Relaxed structures: VSn3S8

Biaxial strain was applied to a sheet of VSn3S8 in its plane. Positive strain is tensile. Only the atoms relaxed in the strained cells.

A sheet of VSn3S8, relaxed in PBEsol (Quantum ESPRESSO) (doubtful):
12
Lattice="7.1745 0 0 -3.5873 6.2133 0 0 0 15.9755" pbc="T T F"
S 3.587 2.071 6.489
S 0 1.922 6.578
S -1.923 5.252 6.578
S 1.923 5.252 6.578
V 0 0 7.988
Sn 3.587 0 7.988
Sn -1.794 3.107 7.988
Sn 1.794 3.107 7.988
S 1.664 0.961 9.397
S 5.51 0.961 9.397
S 3.587 4.291 9.397
S 0 4.142 9.487

A sheet of VSn3S8, +0.75% biaxial strain in its plane, spin-polarized, relaxed in PBEsol (Quantum ESPRESSO):
12
Lattice="7.2262 0 0 -3.6131 6.2581 0 0 0 15.9755" pbc="T T F"
S 3.613 2.086 6.506
S 0 1.946 6.585
S -1.928 5.285 6.585
S 1.928 5.285 6.585
V 0 0 7.988
Sn 3.613 0 7.988
Sn -1.807 3.129 7.988
Sn 1.807 3.129 7.988
S 1.685 0.973 9.39
S 5.541 0.973 9.39
S 3.613 4.312 9.39
S 0 4.172 9.469

A sheet of VSn3S8, +1.5% biaxial strain in its plane, spin-polarized, relaxed in PBEsol (Quantum ESPRESSO):
12
Lattice="7.28 0 0 -3.64 6.3047 0 0 0 15.9755" pbc="T T F"
S 3.64 2.102 6.511
S 0 1.948 6.6
S -1.953 5.331 6.6
S 1.953 5.331 6.6
V 0 0 7.988
Sn 3.64 0 7.988
Sn -1.82 3.152 7.988
Sn 1.82 3.152 7.988
S 1.687 0.974 9.375
S 5.593 0.974 9.375
S 3.64 4.356 9.375
S 0 4.203 9.464

A sheet of VSn3S8, +3% biaxial strain in its plane, spin-polarized, relaxed in PBEsol (Quantum ESPRESSO):
12
Lattice="7.3876 0 0 -3.6938 6.3979 0 0 0 15.9755" pbc="T T F"
S 3.694 2.133 6.535
S 0 1.976 6.624
S -1.983 5.41 6.624
S 1.983 5.41 6.624
V 0 0 7.988
Sn 3.694 0 7.988
Sn -1.847 3.199 7.988
Sn 1.847 3.199 7.988
S 1.711 0.988 9.352
S 5.677 0.988 9.352
S 0 4.265 9.441
S 3.694 4.422 9.352
